Relaxed structures: GeSiO4

In GeSiO4, every Ge atom was replaced by C, Sn or Hf. Each began in the structure of GeSiO4, and the atoms and the lattice relaxed within its symmetry.

SnSiO4 (F-43m), held on the lattice of GeSiO4, relaxed in PBEsol (GPAW) (doubtful):
{"group": "F-43m", "cell": {"a": 7.741}, "sites": [["O", "16e", 0.1345, 0.1345, 0.6345], ["Si", "4d", 0.25, 0.25, 0.75], ["Sn", "4b", 0, 0, 0.5]]}
